Relaxed structures: LaBC

One point defect at a time was put into LaBC: B vacancy; C vacancy. The perfect cell has 24 atoms. Its lattice was held, and the atoms relaxed.

LaBC (I4mm), relaxed in r2SCAN+D4:
{"group": "I4mm", "cell": {"a": 4.048, "c": 6.886}, "sites": [["B", "2a", 0, 0, 0.4054], ["C", "2a", 0, 0, 0.6064], ["La", "2a", 0, 0, 0.9882]]}

A neutral B vacancy in LaBC (I4mm), 24-atom cell, relaxed in r2SCAN:
{"group": "I4mm", "cell": {"a": 8.132, "c": 13.802}, "sites": [["B", "2a", 0, 0, 0.7957], ["B", "4b", 0, 0.5, 0.2945], ["B", "8c", 0.2402, 0.2402, 0.0435], ["C", "2a", 0, 0, 0.221], ["C", "2a", 0, 0, 0.6944], ["C", "4b", 0, 0.5, 0.1944], ["C", "8c", 0.2257, 0.2257, 0.4472], ["La", "2a", 0, 0, 0.0261], ["La", "2a", 0, 0, 0.5005], ["La", "4b", 0, 0.5, 0.0043], ["La", "8c", 0.2393, 0.2393, 0.2535]]}

A neutral B vacancy in LaBC (I4mm), 24-atom cell, relaxed in PBEsol:
{"group": "I4mm", "cell": {"a": 7.955, "c": 13.626}, "sites": [["B", "2a", 0, 0, 0.7935], ["B", "4b", 0, 0.5, 0.2998], ["B", "8c", 0.2422, 0.2422, 0.0456], ["C", "2a", 0, 0, 0.2176], ["C", "2a", 0, 0, 0.69], ["C", "4b", 0, 0.5, 0.1976], ["C", "8c", 0.2301, 0.2301, 0.4456], ["La", "2a", 0, 0, 0.0188], ["La", "2a", 0, 0, 0.4972], ["La", "4b", 0, 0.5, 0.0071], ["La", "8c", 0.2404, 0.2404, 0.2525]]}

A neutral B vacancy in LaBC (I4mm), 24-atom cell, relaxed in r2SCAN+D4:
{"group": "I4mm", "cell": {"a": 8.097, "c": 13.771}, "sites": [["B", "2a", 0, 0, 0.7948], ["B", "4b", 0, 0.5, 0.2953], ["B", "8c", 0.2402, 0.2402, 0.0437], ["C", "2a", 0, 0, 0.2208], ["C", "2a", 0, 0, 0.6933], ["C", "4b", 0, 0.5, 0.195], ["C", "8c", 0.2261, 0.2261, 0.4471], ["La", "2a", 0, 0, 0.025], ["La", "2a", 0, 0, 0.5003], ["La", "4b", 0, 0.5, 0.0046], ["La", "8c", 0.2389, 0.2389, 0.2534]]}

A neutral C vacancy in LaBC (I4mm), 24-atom cell, relaxed in r2SCAN:
{"group": "I4mm", "cell": {"a": 8.132, "c": 13.802}, "sites": [["B", "2a", 0, 0, 0.2002], ["B", "2a", 0, 0, 0.7955], ["B", "4b", 0, 0.5, 0.3069], ["B", "8c", 0.2474, 0.2474, 0.0522], ["C", "2a", 0, 0, 0.6943], ["C", "4b", 0, 0.5, 0.2066], ["C", "8c", 0.2428, 0.2428, 0.4516], ["La", "2a", 0, 0, 0.5116], ["La", "2a", 0, 0, 0.9981], ["La", "4b", 0, 0.5, 0.0143], ["La", "8c", 0.2488, 0.2488, 0.7582]]}

A neutral C vacancy in LaBC (I4mm), 24-atom cell, relaxed in PBEsol:
{"group": "I4mm", "cell": {"a": 7.955, "c": 13.626}, "sites": [["B", "2a", 0, 0, 0.188], ["B", "2a", 0, 0, 0.7933], ["B", "4b", 0, 0.5, 0.3115], ["B", "8c", 0.2458, 0.2458, 0.0546], ["C", "2a", 0, 0, 0.69], ["C", "4b", 0, 0.5, 0.2091], ["C", "8c", 0.2458, 0.2458, 0.4516], ["La", "2a", 0, 0, 0.5081], ["La", "2a", 0, 0, 0.9917], ["La", "4b", 0, 0.5, 0.0164], ["La", "8c", 0.2479, 0.2479, 0.7585]]}

A neutral C vacancy in LaBC (I4mm), 24-atom cell, relaxed in r2SCAN+D4:
{"group": "I4mm", "cell": {"a": 8.097, "c": 13.771}, "sites": [["B", "2a", 0, 0, 0.1986], ["B", "2a", 0, 0, 0.795], ["B", "4b", 0, 0.5, 0.3078], ["B", "8c", 0.2474, 0.2474, 0.0524], ["C", "2a", 0, 0, 0.6936], ["C", "4b", 0, 0.5, 0.2072], ["C", "8c", 0.2432, 0.2432, 0.4516], ["La", "2a", 0, 0, 0.511], ["La", "2a", 0, 0, 0.9972], ["La", "4b", 0, 0.5, 0.0148], ["La", "8c", 0.2488, 0.2488, 0.7582]]}
